Crystal record: Sc2RuFeO6 (P4/mmm)

This crystal was built from Bi2RuFeO6 (P2/m; itself made from BiFeO3 by substitution) by replacing Bi by Sc.

Method
VASP relaxed the cell in r2SCAN, with PBE PAW potentials (O, Sc_sv, Fe, Ru_pv), a 520 eV cutoff, Gaussian smearing of 0.1 eV. A copy was also relaxed with PBEsol (VASP).

Computing times, on virtual CPUs of a shared Intel Xeon server
Method | k-points | One run
r2SCAN (VASP) | 9×6×6 | not given
r2SCAN (GPAW) | 9×6×6 | 5.3 min on 8 CPUs
PBEsol (VASP) | 9×6×6 | not given
mBEEF (VASP) | 9×6×6 | not given
MS2 (VASP) | 9×6×6 | not given
One run is the wall time to compute the 10-atom cell from scratch, at fixed geometry with those k-points, plus any analysis of its bands, orbitals and charges, which differs between methods.

A machine-learned potential finds that this structure, once disturbed, distorts and gains at least 587 meV per atom. r2SCAN tends to overstate a metal's moments. r2SCAN often misses the gap of magnetic compounds like this one. The density of states is a broadened average over interpolated bands, and can be 20% or more from the value at the Fermi level itself. Bulk Sc2RuFeO6 was computed with parallel spins. At its relaxed geometry under PBEsol, one antiparallel start ends about 40 meV per magnetic atom higher, and no other order was tried. That test may not hold for r2SCAN, which finds much larger moments. A review of the runs doubts the spin moment per atom and density of states from MS2 (VASP), as the run may have ended in a false, metastable or unconverged electronic or spin state.

Structure
data_Sc2RuFeO6
_symmetry_space_group_name_H-M 'P4/mmm'
_symmetry_Int_Tables_number 123
_cell_length_a 5.416
_cell_length_b 5.416
_cell_length_c 3.792
_cell_angle_alpha 90
_cell_angle_beta 90
_cell_angle_gamma 90
loop_
_atom_site_label
_atom_site_fract_x
_atom_site_fract_y
_atom_site_fract_z
O1 0 0 0
O2 0.2513 0.2513 0.5
O3 0.5 0.5 0
Fe1 0.5 0.5 0.5
Ru1 0 0 0.5
Sc1 0 0.5 0

Properties
Property | r2SCAN | PBEsol
Formation energy (eV/atom) | −1.865 | n/a
Spin moment per atom (μB) | 0.58 | 0.32
Volume per atom (Å³) | 11.12 | n/a
Density of states at E_F (states/eV per atom) | 0.35 | 0.72

It has no band gap in r2SCAN, and the states at the Fermi level are mainly Sc d and Ru d. The hybrid HSE06 in the program VASP has no result, as it failed a test of convergence. PBEsol+DMFT in the program w2dynamics has no result, as it moved more charge than its fixed density allows.

Stability
At 0 K, the machine-learned potential MACE-MPA-0 finds it unstable, with imaginary vibration at the zone centre (down to 367i cm⁻¹).